Relaxed structures: MgCdZn2O4

One point defect at a time was put into MgCdZn2O4: Mg interstitial; H interstitial. The perfect cell has 32 atoms. Its lattice was held, and the atoms relaxed.

MgCdZn2O4 (Pm), relaxed in PBEsol (VASP):
{"group": "Pm", "cell": {"a": 5.674, "b": 3.318, "c": 5.725, "beta": 92.89}, "sites": [["Cd", "1a", 0.3203, 0, 0.6829], ["Mg", "1b", 0.1727, 0.5, 0.1866], ["O", "1a", 0.3243, 0, 0.298], ["O", "1a", 0.7109, 0, 0.6687], ["O", "1b", 0.1627, 0.5, 0.8466], ["O", "1b", 0.8139, 0.5, 0.183], ["Zn", "1a", 0.6798, 0, 0.311], ["Zn", "1b", 0.8153, 0.5, 0.8233]]}

A neutral Mg interstitial in MgCdZn2O4 (Pm), 32-atom cell, relaxed in PBEsol (VASP):
33
Lattice="-5.5798 0 -5.5284 5.8663 0 -5.816 0.1432 -6.6368 -5.6722" pbc="T T T"
Zn -3.471 -6.463 -12.986
Zn -0.555 -5.12 -12.627
O 1.395 -5.135 -12.458
Mg -2.247 -3.318 -11.402
O -0.849 -4.755 -10.582
O -0.849 -1.882 -10.582
Mg 1.187 -4.953 -10.442
O 5.222 -5.031 -10.445
Mg 1.187 -1.684 -10.442
Mg -4.301 -5.005 -10.058
Cd 3.953 -3.318 -9.719
Cd -1.607 -6.532 -9.622
O 1.924 -6.504 -9.469
O 1.734 -3.318 -9.489
O 1.924 -0.133 -9.469
O -3.441 -3.318 -9.334
Cd -1.102 -3.318 -8.817
Zn 1.165 -3.318 -7.575
O 4.422 -3.318 -7.58
Zn 2.108 -0.174 -7.457
O -1.589 -6.496 -7.371
O -1.589 -0.141 -7.371
Zn -3.858 -3.318 -7.337
Zn 5.025 -1.517 -7.098
O -4.472 -1.502 -6.642
Zn -1.078 -4.84 -6.518
Zn -1.078 -1.797 -6.518
O 1.905 -4.789 -6.434
O 1.905 -1.848 -6.434
O -2.277 -3.318 -6.216
O -0.645 -1.606 -4.629
Mg 1.279 -1.632 -4.53
Cd 3.973 -0.105 -4.094

A neutral H interstitial in MgCdZn2O4 (Pm), 32-atom cell, relaxed in PBEsol (VASP):
33
Lattice="-5.5798 0 -5.5284 5.8663 0 -5.816 0.1432 -6.6368 -5.6722" pbc="T T T"
O 2.19 -6.63 -15.085
Zn -0.472 -4.998 -13.343
O -1.561 -6.628 -13.142
O 4.194 -6.592 -12.8
O 1.304 -4.954 -12.475
H -1.373 -4.629 -11.226
Mg 1.116 -4.911 -10.481
O -0.866 -4.842 -10.403
O -0.655 -1.658 -10.371
Mg 1.284 -1.554 -10.311
Mg -4.249 -4.924 -10.042
O 5.24 -4.938 -10.039
Cd 3.901 -3.218 -9.874
O 1.722 -6.524 -9.524
O 1.752 -3.312 -9.512
O -3.65 -3.227 -9.261
Cd -1.462 -6.607 -9.204
Cd -1.416 -3.147 -9.076
Zn 1.993 -6.569 -7.493
O 4.024 -3.36 -7.509
Zn 1.986 -3.322 -7.48
Zn 2.022 -0.024 -7.409
Zn -3.719 -3.241 -7.26
O -1.698 -3.318 -6.894
Zn 4.898 -1.762 -6.815
O 1.236 -1.666 -6.656
O 1.266 -4.949 -6.551
Zn -0.821 -1.501 -6.64
O -4.495 -1.587 -6.53
Zn -0.73 -4.961 -6.409
O -0.793 -1.558 -4.67
Mg 1.146 -1.667 -4.618
Cd 3.721 -0.005 -4.277
